Relaxed structures: Fe3PtPdNi7

In Fe3PtPdNi7, every Fe atom was replaced by Mn, Co or Ru. Each began in the structure of Fe3PtPdNi7, and the atoms and the lattice relaxed within its symmetry.

Fe3PtPdNi7 (Pmmm), spin-polarized, relaxed in PBEsol (VASP):
{"group": "Pmmm", "cell": {"a": 3.631, "b": 3.637, "c": 10.423}, "sites": [["Fe", "1a", 0, 0, 0], ["Fe", "2q", 0, 0, 0.3164], ["Ni", "1f", 0.5, 0.5, 0], ["Ni", "2r", 0, 0.5, 0.1588], ["Ni", "2s", 0.5, 0, 0.1588], ["Ni", "2t", 0.5, 0.5, 0.3188], ["Pd", "1g", 0, 0.5, 0.5], ["Pt", "1d", 0.5, 0, 0.5]]}

Ru3PtPdNi7 (Pmmm), held on the lattice of Fe3PtPdNi7, relaxed in PBEsol (VASP):
{"group": "Pmmm", "cell": {"a": 3.631, "b": 3.638, "c": 10.423}, "sites": [["Ni", "1f", 0.5, 0.5, 0], ["Ni", "2r", 0, 0.5, 0.1594], ["Ni", "2s", 0.5, 0, 0.1587], ["Ni", "2t", 0.5, 0.5, 0.3184], ["Pd", "1g", 0, 0.5, 0.5], ["Pt", "1d", 0.5, 0, 0.5], ["Ru", "1a", 0, 0, 0], ["Ru", "2q", 0, 0, 0.316]]}
